Relaxed structures: Ge

One point defect at a time was put into pure Ge: Ge vacancy (site 1 of 2); Ge vacancy (site 2 of 2); Cu interstitial. The perfect cell has 24 atoms. Its lattice was held, and the atoms relaxed.

A neutral Ge vacancy (site 2 of 2) in Ge (P43212), 24-atom cell, relaxed in PBE (GPAW):
23
Lattice="0 0 -8.5038 -8.5038 0 0 4.2519 7.1707 4.2519" pbc="T T T"
Ge -3.812 1.616 -7.464
Ge -3.313 3.647 -6.085
Ge 0.013 5.491 -5.167
Ge -2.005 1.628 -5.108
Ge -6.59 1.755 -5.138
Ge -5.037 3.53 -4.247
Ge -0.021 1.739 -3.527
Ge 1.972 5.433 -3.525
Ge -1.926 5.24 -3.414
Ge 0.227 3.984 -2.347
Ge 3.472 7.108 -2.34
Ge -5.325 0.261 -2.217
Ge -3.516 3.512 -2.243
Ge -0.894 7.068 -1.903
Ge -2.279 1.707 -0.935
Ge -4.228 5.345 -0.693
Ge -0.721 3.531 -0.045
Ge -7.484 0.323 0.06
Ge 0.642 7.105 0.137
Ge -2.212 5.38 0.875
Ge 2.321 5.368 0.871
Ge 0.882 3.566 1.909
Ge 3.531 7.09 2.375

A neutral Cu interstitial in Ge (P43212), 24-atom cell, relaxed in PBE (GPAW):
25
Lattice="0 0 -8.5038 -8.5038 0 0 4.2519 7.1707 4.2519" pbc="T T T"
Ge -0.966 0.147 -6.63
Ge -3.449 3.616 -6.278
Ge -6.536 1.813 -5.137
Ge -1.947 1.936 -5.072
Ge -0.02 5.35 -5.018
Ge -3.483 0.062 -4.345
Ge -5.003 3.631 -4.306
Ge -3.589 7.027 -4.259
Ge 0.053 1.807 -3.513
Ge -1.955 5.316 -3.386
Ge 1.931 5.422 -3.44
Ge -3.439 3.524 -2.326
Ge -0.888 7.162 -1.98
Ge 0.841 3.647 -1.947
Ge -6.321 1.562 -0.963
Ge -2.291 1.716 -0.911
Ge -4.066 5.678 -0.833
Cu -5.337 3.667 -0.602
Ge -0.772 3.532 -0.028
Ge -4.238 1.741 0.683
Ge -2.242 5.379 0.843
Ge 2.232 5.407 0.806
Ge 0.811 3.562 1.932
Ge -0.763 7.141 1.891
Ge 3.435 7.122 2.22
